Relaxed structures: PtNiO4

Biaxial strain was applied to PtNiO4 in the (100) plane. Positive strain is tensile. Indices refer to the conventional cell of the ordered crystal (C2/m). On the hexagonal axes of the simpler crystal in which Ni and Pt aren't told apart, (100) is of the type {0001}. The atoms and the rest of the lattice relaxed, so that the only stress is the imposed one.

PtNiO4 (C2/m), -1% biaxial strain in the (100) plane, relaxed in PBE+D3(BJ) (VASP):
{"group": "C2/m", "cell": {"a": 8.958, "b": 2.966, "c": 5.114, "beta": 101.81}, "sites": [["Ni", "2d", 0, 0.5, 0.5], ["O", "4i", 0.1071, 0, 0.3874], ["O", "4i", 0.1119, 0.5, 0.855], ["Pt", "2a", 0, 0, 0]]}

PtNiO4 (C2/m), -2% biaxial strain in the (100) plane, relaxed in PBE+D3(BJ) (VASP):
{"group": "C2/m", "cell": {"a": 9.04, "b": 2.937, "c": 5.064, "beta": 101.84}, "sites": [["Ni", "2d", 0, 0.5, 0.5], ["O", "4i", 0.1077, 0, 0.3891], ["O", "4i", 0.113, 0.5, 0.8553], ["Pt", "2a", 0, 0, 0]]}

PtNiO4 (C2/m), -3% biaxial strain in the (100) plane, relaxed in PBE+D3(BJ) (VASP):
{"group": "C2/m", "cell": {"a": 9.114, "b": 2.907, "c": 5.013, "beta": 101.57}, "sites": [["Ni", "2d", 0, 0.5, 0.5], ["O", "4i", 0.1083, 0, 0.3899], ["O", "4i", 0.1142, 0.5, 0.8548], ["Pt", "2a", 0, 0, 0]]}

PtNiO4 (C2/m), -3% biaxial strain in the (100) plane, other dimensions held, relaxed in PBE+D3(BJ) (VASP):
{"group": "C2/m", "cell": {"a": 8.883, "b": 2.907, "c": 5.013, "beta": 102.01}, "sites": [["Ni", "2d", 0, 0.5, 0.5], ["O", "4i", 0.1109, 0, 0.3913], ["O", "4i", 0.1169, 0.5, 0.8561], ["Pt", "2a", 0, 0, 0]]}
